Relaxed structures: Cs2RuF6

In Cs2RuF6, every Ru atom was replaced by Si, Hf or Ir. Each began in the structure of Cs2RuF6, and the atoms and the lattice relaxed within its symmetry.

Cs2RuF6 (Fm-3m), spin-polarized, relaxed in r2SCAN (VASP):
{"group": "Fm-3m", "cell": {"a": 9.007}, "sites": [["Cs", "8c", 0.25, 0.25, 0.25], ["F", "24e", 0, 0, 0.2146], ["Ru", "4a", 0, 0, 0]]}

Cs2RuF6 (Fm-3m), spin-polarized, relaxed in PBEsol (Quantum ESPRESSO):
{"group": "Fm-3m", "cell": {"a": 8.972}, "sites": [["Cs", "8c", 0.25, 0.25, 0.25], ["F", "24e", 0, 0, 0.2146], ["Ru", "4a", 0, 0, 0]]}

Cs2SiF6 (Fm-3m), relaxed in r2SCAN (VASP):
{"group": "Fm-3m", "cell": {"a": 8.865}, "sites": [["Cs", "8c", 0.25, 0.25, 0.25], ["F", "24e", 0, 0, 0.1922], ["Si", "4a", 0, 0, 0]]}

Cs2HfF6 (Fm-3m), unstable to distortion according to a learned potential, relaxed in r2SCAN (VASP):
{"group": "Fm-3m", "cell": {"a": 9.183}, "sites": [["Cs", "8c", 0.25, 0.25, 0.25], ["F", "24e", 0, 0, 0.2168], ["Hf", "4a", 0, 0, 0]]}

Cs2HfF6 (Fm-3m), unstable to distortion according to a learned potential, relaxed in PBEsol (Quantum ESPRESSO):
{"group": "Fm-3m", "cell": {"a": 9.181}, "sites": [["Cs", "8c", 0.25, 0.25, 0.25], ["F", "24e", 0, 0, 0.2171], ["Hf", "4a", 0, 0, 0]]}

Cs2IrF6 (Fm-3m), spin-polarized, relaxed in PBEsol (Quantum ESPRESSO):
{"group": "Fm-3m", "cell": {"a": 8.978}, "sites": [["Cs", "8c", 0.25, 0.25, 0.25], ["F", "24e", 0, 0, 0.2171], ["Ir", "4a", 0, 0, 0]]}

Cs2SiF6 (Fm-3m), held on the lattice of Cs2RuF6, relaxed in r2SCAN (VASP):
{"group": "Fm-3m", "cell": {"a": 9.005}, "sites": [["Cs", "8c", 0.25, 0.25, 0.25], ["F", "24e", 0, 0, 0.1894], ["Si", "4a", 0, 0, 0]]}

Cs2SiF6 (Fm-3m), held on the lattice of Cs2RuF6, relaxed in PBEsol (Quantum ESPRESSO):
{"group": "Fm-3m", "cell": {"a": 8.972}, "sites": [["Cs", "8c", 0.25, 0.25, 0.25], ["F", "24e", 0, 0, 0.1908], ["Si", "4a", 0, 0, 0]]}
